Relaxed structures: Tl2WCl6

One point defect at a time was put into Tl2WCl6: W-on-Tl antisite; W vacancy; H interstitial. The perfect cell has 36 atoms. Its lattice was held, and the atoms relaxed.

A neutral W-on-Tl antisite in Tl2WCl6 (Fm-3m), 36-atom cell, relaxed in PBE:
{"group": "P-43m", "cell": {"a": 10.073}, "sites": [["Cl", "12i", 0.0241, 0.2606, 0.7394], ["Cl", "12i", 0.274, 0.274, 0.5047], ["Tl", "1a", 0, 0, 0], ["Tl", "3c", 0, 0.5, 0.5], ["Tl", "3d", 0, 0, 0.5], ["W", "1b", 0.5, 0.5, 0.5], ["W", "4e", 0.2643, 0.2643, 0.7357]]}

A neutral W vacancy in Tl2WCl6 (Fm-3m), 36-atom cell, relaxed in PBE:
{"group": "Pm-3m", "cell": {"a": 10.073}, "sites": [["Cl", "6e", 0, 0, 0.271], ["Cl", "6f", 0.2304, 0.5, 0.5], ["Cl", "12h", 0, 0.2687, 0.5], ["Tl", "8g", 0.2062, 0.2062, 0.2062], ["W", "3c", 0, 0.5, 0.5]]}

A neutral H interstitial in Tl2WCl6 (Fm-3m), 36-atom cell, relaxed in PBE:
{"group": "Pm-3m", "cell": {"a": 10.073}, "sites": [["Cl", "6e", 0, 0, 0.2357], ["Cl", "6f", 0.2362, 0.5, 0.5], ["Cl", "12h", 0, 0.2642, 0.5], ["H", "1b", 0.5, 0.5, 0.5], ["Tl", "8g", 0.2517, 0.2517, 0.2517], ["W", "1a", 0, 0, 0], ["W", "3c", 0, 0.5, 0.5]]}
